Relaxed structures: InGa2Al2Sb5

In InGa2Al2Sb5, one Sb atom in 20 (next to 1 Al and 3 Ga) was replaced by Ge or Sn. All runs used one cell of 40 atoms, in which the atoms and the lattice relaxed.

Ge substituting for Sb (next to 1 Al and 3 Ga) in InGa2Al2Sb5 (R3m), 1 in 20, relaxed in PBE:
{"group": "R3m", "cell": {"a": 8.858, "c": 54.633}, "sites": [["Al", "3a", 0, 0, 0.8022], ["Al", "3a", 0, 0, 0.9951], ["Al", "9b", 0.0006, 0.5003, 0.8024], ["Al", "9b", 0.1673, 0.3347, 0.3307], ["Ga", "3a", 0, 0, 0.2017], ["Ga", "3a", 0, 0, 0.6], ["Ga", "9b", 0.0223, 0.5111, 0.6005], ["Ga", "9b", 0.1671, 0.3343, 0.5344], ["Ge", "3a", 0, 0, 0.9492], ["In", "3a", 0, 0, 0.3988], ["In", "9b", 0.1669, 0.3337, 0.7318], ["Sb", "3a", 0, 0, 0.1521], ["Sb", "3a", 0, 0, 0.3467], ["Sb", "3a", 0, 0, 0.5506], ["Sb", "3a", 0, 0, 0.7529], ["Sb", "9b", 0.0005, 0.5003, 0.7531], ["Sb", "9b", 0.001, 0.5005, 0.5511], ["Sb", "9b", 0.0039, 0.502, 0.9481], ["Sb", "9b", 0.1667, 0.3334, 0.485], ["Sb", "9b", 0.1681, 0.3361, 0.6798]]}

Sn substituting for Sb (next to 1 Al and 3 Ga) in InGa2Al2Sb5 (R3m), 1 in 20, relaxed in PBE:
{"group": "R3m", "cell": {"a": 8.893, "c": 54.82}, "sites": [["Al", "3a", 0, 0, 0.8028], ["Al", "3a", 0, 0, 0.998], ["Al", "9b", 0.167, 0.3341, 0.1355], ["Al", "9b", 0.1671, 0.3342, 0.3309], ["Ga", "3a", 0, 0, 0.2002], ["Ga", "3a", 0, 0, 0.5997], ["Ga", "9b", 0.0074, 0.5037, 0.5994], ["Ga", "9b", 0.1668, 0.3337, 0.5344], ["In", "3a", 0, 0, 0.3987], ["In", "9b", 0.002, 0.501, 0.3992], ["Sb", "3a", 0, 0, 0.151], ["Sb", "3a", 0, 0, 0.3467], ["Sb", "3a", 0, 0, 0.5505], ["Sb", "3a", 0, 0, 0.7538], ["Sb", "9b", 0.0004, 0.5002, 0.3473], ["Sb", "9b", 0.0007, 0.5003, 0.1517], ["Sb", "9b", 0.0029, 0.5015, 0.9482], ["Sb", "9b", 0.1669, 0.3338, 0.0863], ["Sb", "9b", 0.1677, 0.3354, 0.8836], ["Sn", "3a", 0, 0, 0.9493]]}
